Relaxed structures from a DFT study of Si (Fd-3m) with Bi on 1.85% of the Si sites (9.2×10²⁰ cm⁻³); periodic array of neutral dopants, at the undoped r2SCAN lattice

They can include metastable forms, forms that only their symmetry keeps from distorting, and reference structures, such as a clean host or a free molecule. Many lattices were held, and may come from another functional.

A doped cell (BiSi53), relaxed in r2SCAN on the undoped crystal's lattice:
{"group": "F-43m", "cell": {"a": 16.333}, "sites": [["Bi", "4b", 0, 0, 0.5], ["Si", "4c", 0.25, 0.25, 0.25], ["Si", "16e", 0.0833, 0.0833, 0.9167], ["Si", "16e", 0.0922, 0.0922, 0.5922], ["Si", "16e", 0.1665, 0.1665, 0.8335], ["Si", "16e", 0.1667, 0.1667, 0.1667], ["Si", "24f", 0, 0, 0.1663], ["Si", "24g", 0.0837, 0.25, 0.75], ["Si", "48h", 0.001, 0.1684, 0.3316], ["Si", "48h", 0.0831, 0.0831, 0.2495]]}
